Relaxed structures: NbCo2

A uniaxial stress strained NbCo2 along [1-100]. Positive strain is tensile. The atoms and the rest of the lattice relaxed, so that the only stress is the imposed one.

NbCo2 (P63/mmc), relaxed in r2SCAN (VASP):
{"group": "P6_3/mmc", "cell": {"a": 4.718, "c": 15.398}, "sites": [["Co", "4f", "1/3", "2/3", 0.1258], ["Co", "6g", 0, 0.5, 0], ["Co", "6h", 0.1653, 0.3306, 0.25], ["Nb", "4e", 0, 0, 0.0922], ["Nb", "4f", "1/3", "2/3", 0.6558]]}

NbCo2 (P63/mmc), +0.8% uniaxial strain along [1-100], relaxed in r2SCAN (VASP):
{"group": "Cmcm", "cell": {"a": 4.707, "b": 8.238, "c": 15.367}, "sites": [["Co", "4b", 0, 0.5, 0], ["Co", "4c", 0, 0.1661, 0.25], ["Co", "8d", 0.25, 0.25, 0], ["Co", "8f", 0, 0.3337, 0.1259], ["Co", "8g", 0.2477, 0.0818, 0.75], ["Nb", "8f", 0, 0.0003, 0.5923], ["Nb", "8f", 0, 0.333, 0.6557]]}

NbCo2 (P63/mmc), +0.8% uniaxial strain along [1-100], relaxed in PBEsol (VASP):
{"group": "Cmcm", "cell": {"a": 4.683, "b": 8.198, "c": 15.282}, "sites": [["Co", "4b", 0, 0.5, 0], ["Co", "4c", 0, 0.1661, 0.25], ["Co", "8d", 0.25, 0.25, 0], ["Co", "8f", 0, 0.3338, 0.1258], ["Co", "8g", 0.2474, 0.0815, 0.75], ["Nb", "8f", 0, 0.0002, 0.5925], ["Nb", "8f", 0, 0.3329, 0.6557]]}

NbCo2 (P63/mmc), +1.6% uniaxial strain along [1-100], relaxed in r2SCAN (VASP):
{"group": "Cmcm", "cell": {"a": 4.696, "b": 8.303, "c": 15.337}, "sites": [["Co", "4b", 0, 0.5, 0], ["Co", "4c", 0, 0.167, 0.25], ["Co", "8d", 0.25, 0.25, 0], ["Co", "8f", 0, 0.3341, 0.1259], ["Co", "8g", 0.2474, 0.0809, 0.75], ["Nb", "8f", 0, 0.0007, 0.5924], ["Nb", "8f", 0, 0.3327, 0.6555]]}

NbCo2 (P63/mmc), +1.6% uniaxial strain along [1-100], relaxed in PBEsol (VASP):
{"group": "Cmcm", "cell": {"a": 4.671, "b": 8.263, "c": 15.252}, "sites": [["Co", "4b", 0, 0.5, 0], ["Co", "4c", 0, 0.167, 0.25], ["Co", "8d", 0.25, 0.25, 0], ["Co", "8f", 0, 0.3342, 0.1259], ["Co", "8g", 0.2471, 0.0804, 0.75], ["Nb", "8f", 0, 0.0004, 0.5926], ["Nb", "8f", 0, 0.3325, 0.6556]]}

NbCo2 (P63/mmc), +2.4% uniaxial strain along [1-100], relaxed in r2SCAN (VASP):
{"group": "Cmcm", "cell": {"a": 4.685, "b": 8.368, "c": 15.308}, "sites": [["Co", "4b", 0, 0.5, 0], ["Co", "4c", 0, 0.1678, 0.25], ["Co", "8d", 0.25, 0.25, 0], ["Co", "8f", 0, 0.3344, 0.1259], ["Co", "8g", 0.2471, 0.0801, 0.75], ["Nb", "8f", 0, 0.0011, 0.5925], ["Nb", "8f", 0, 0.3324, 0.6553]]}

NbCo2 (P63/mmc), +2.4% uniaxial strain along [1-100], relaxed in PBEsol (VASP):
{"group": "Cmcm", "cell": {"a": 4.661, "b": 8.328, "c": 15.225}, "sites": [["Co", "4b", 0, 0.5, 0], ["Co", "4c", 0, 0.1679, 0.25], ["Co", "8d", 0.25, 0.25, 0], ["Co", "8f", 0, 0.3346, 0.1259], ["Co", "8g", 0.2469, 0.0793, 0.75], ["Nb", "8f", 0, 0.0007, 0.5927], ["Nb", "8f", 0, 0.332, 0.6554]]}

NbCo2 (P63/mmc), +2.4% uniaxial strain along [1-100], other dimensions held, relaxed in r2SCAN (VASP):
{"group": "Cmcm", "cell": {"a": 4.718, "b": 8.368, "c": 15.399}, "sites": [["Co", "4b", 0, 0.5, 0], ["Co", "4c", 0, 0.1673, 0.25], ["Co", "8d", 0.25, 0.25, 0], ["Co", "8f", 0, 0.3342, 0.1259], ["Co", "8g", 0.2474, 0.0807, 0.75], ["Nb", "8f", 0, 0.0009, 0.5924], ["Nb", "8f", 0, 0.3326, 0.6554]]}

NbCo2 (P63/mmc), +2.4% uniaxial strain along [1-100], other dimensions held, relaxed in PBEsol (VASP):
{"group": "Cmcm", "cell": {"a": 4.695, "b": 8.328, "c": 15.312}, "sites": [["Co", "4b", 0, 0.5, 0], ["Co", "4c", 0, 0.1673, 0.25], ["Co", "8d", 0.25, 0.25, 0], ["Co", "8f", 0, 0.3343, 0.1259], ["Co", "8g", 0.2471, 0.0801, 0.75], ["Nb", "8f", 0, 0.0006, 0.5926], ["Nb", "8f", 0, 0.3324, 0.6555]]}
